Relaxed structures: TiNb2Sb

One point defect at a time was put into TiNb2Sb: Sb-on-Ti antisite; Nb vacancy; Ti-on-Nb antisite. The perfect cell has 32 atoms. Its lattice was held, and the atoms relaxed.

TiNb2Sb (P42/mmc), relaxed in PBEsol:
{"group": "P4_2/mmc", "cell": {"a": 5.218, "c": 5.2}, "sites": [["Nb", "4k", 0.247, 0.5, 0.5], ["Sb", "2c", 0, 0.5, 0], ["Ti", "2e", 0, 0, 0.25]]}

A neutral Sb-on-Ti antisite in TiNb2Sb (P42/mmc), 32-atom cell, relaxed in r2SCAN:
{"group": "I-4m2", "cell": {"a": 10.511, "c": 10.523}, "sites": [["Nb", "16j", 0.1242, 0.2476, 0.8755], ["Nb", "16j", 0.1242, 0.2495, 0.3758], ["Sb", "2b", 0, 0, 0.5], ["Sb", "8i", 0, 0.2514, 0.1248], ["Sb", "8i", 0, 0.2675, 0.6308], ["Ti", "2a", 0, 0, 0], ["Ti", "2c", 0, 0.5, 0.25], ["Ti", "2d", 0, 0.5, 0.75], ["Ti", "4e", 0, 0, 0.2452], ["Ti", "4f", 0, 0.5, 0.0034]]}

A neutral Sb-on-Ti antisite in TiNb2Sb (P42/mmc), 32-atom cell, relaxed in PBEsol:
{"group": "I-4m2", "cell": {"a": 10.437, "c": 10.4}, "sites": [["Nb", "16j", 0.1245, 0.2493, 0.3758], ["Nb", "16j", 0.1245, 0.2479, 0.8754], ["Sb", "2b", 0, 0, 0.5], ["Sb", "8i", 0, 0.2514, 0.1248], ["Sb", "8i", 0, 0.2669, 0.6305], ["Ti", "2a", 0, 0, 0], ["Ti", "2c", 0, 0.5, 0.25], ["Ti", "2d", 0, 0.5, 0.75], ["Ti", "4e", 0, 0, 0.2437], ["Ti", "4f", 0, 0.5, 0.0037]]}

A neutral Nb vacancy in TiNb2Sb (P42/mmc), 32-atom cell, relaxed in r2SCAN:
{"group": "Imm2", "cell": {"a": 10.511, "b": 10.523, "c": 10.511}, "sites": [["Nb", "2a", 0, 0, 0.1181], ["Nb", "2a", 0, 0, 0.3774], ["Nb", "2a", 0, 0, 0.6336], ["Nb", "2b", 0, 0.5, 0.1278], ["Nb", "2b", 0, 0.5, 0.3735], ["Nb", "2b", 0, 0.5, 0.6253], ["Nb", "2b", 0, 0.5, 0.8726], ["Nb", "8e", 0.1263, 0.2488, 0.5001], ["Nb", "8e", 0.1274, 0.2532, 0.0021], ["Sb", "4c", 0.2487, 0, 0.9985], ["Sb", "4c", 0.249, 0, 0.501], ["Sb", "4d", 0, 0.2475, 0.2499], ["Sb", "4d", 0, 0.2503, 0.7512], ["Ti", "8e", 0.245, 0.3729, 0.2461], ["Ti", "8e", 0.2498, 0.1243, 0.2508]]}

A neutral Nb vacancy in TiNb2Sb (P42/mmc), 32-atom cell, relaxed in PBEsol:
{"group": "Imm2", "cell": {"a": 10.4, "b": 10.437, "c": 10.437}, "sites": [["Nb", "2a", 0, 0, 0.1227], ["Nb", "2a", 0, 0, 0.3813], ["Nb", "2a", 0, 0, 0.8685], ["Nb", "2b", 0, 0.5, 0.1276], ["Nb", "2b", 0, 0.5, 0.3747], ["Nb", "2b", 0, 0.5, 0.6254], ["Nb", "2b", 0, 0.5, 0.8729], ["Nb", "8e", 0.2472, 0.3736, 0.9978], ["Nb", "8e", 0.2491, 0.1257, 0.9998], ["Sb", "4c", 0.2479, 0, 0.2499], ["Sb", "4c", 0.2489, 0, 0.7484], ["Sb", "4d", 0, 0.248, 0.5017], ["Sb", "4d", 0, 0.2492, 0.9993], ["Ti", "8e", 0.1246, 0.2502, 0.2495], ["Ti", "8e", 0.1266, 0.2547, 0.7535]]}

A neutral Ti-on-Nb antisite in TiNb2Sb (P42/mmc), 32-atom cell, relaxed in r2SCAN:
{"group": "Imm2", "cell": {"a": 10.511, "b": 10.523, "c": 10.511}, "sites": [["Nb", "2a", 0, 0, 0.1264], ["Nb", "2a", 0, 0, 0.373], ["Nb", "2a", 0, 0, 0.627], ["Nb", "2b", 0, 0.5, 0.1274], ["Nb", "2b", 0, 0.5, 0.3734], ["Nb", "2b", 0, 0.5, 0.6271], ["Nb", "2b", 0, 0.5, 0.8726], ["Nb", "8e", 0.1267, 0.25, 0.5006], ["Nb", "8e", 0.1273, 0.2503, 0.0013], ["Sb", "4c", 0.2484, 0, 0.9985], ["Sb", "4c", 0.2499, 0, 0.4995], ["Sb", "4d", 0, 0.2482, 0.7514], ["Sb", "4d", 0, 0.2499, 0.2505], ["Ti", "2a", 0, 0, 0.8737], ["Ti", "8e", 0.2493, 0.375, 0.2484], ["Ti", "8e", 0.2498, 0.3754, 0.7497]]}

A neutral Ti-on-Nb antisite in TiNb2Sb (P42/mmc), 32-atom cell, relaxed in PBEsol:
{"group": "Imm2", "cell": {"a": 10.4, "b": 10.437, "c": 10.437}, "sites": [["Nb", "2a", 0, 0, 0.1262], ["Nb", "2a", 0, 0, 0.3743], ["Nb", "2a", 0, 0, 0.8737], ["Nb", "2b", 0, 0.5, 0.1269], ["Nb", "2b", 0, 0.5, 0.3734], ["Nb", "2b", 0, 0.5, 0.6259], ["Nb", "2b", 0, 0.5, 0.8734], ["Nb", "8e", 0.2499, 0.3734, 0.9988], ["Nb", "8e", 0.25, 0.374, 0.4995], ["Sb", "4c", 0.2481, 0, 0.7487], ["Sb", "4c", 0.2499, 0, 0.2496], ["Sb", "4d", 0, 0.2484, 0.5014], ["Sb", "4d", 0, 0.2499, 0.0005], ["Ti", "2a", 0, 0, 0.6259], ["Ti", "8e", 0.1247, 0.2503, 0.2504], ["Ti", "8e", 0.1249, 0.2506, 0.7513]]}
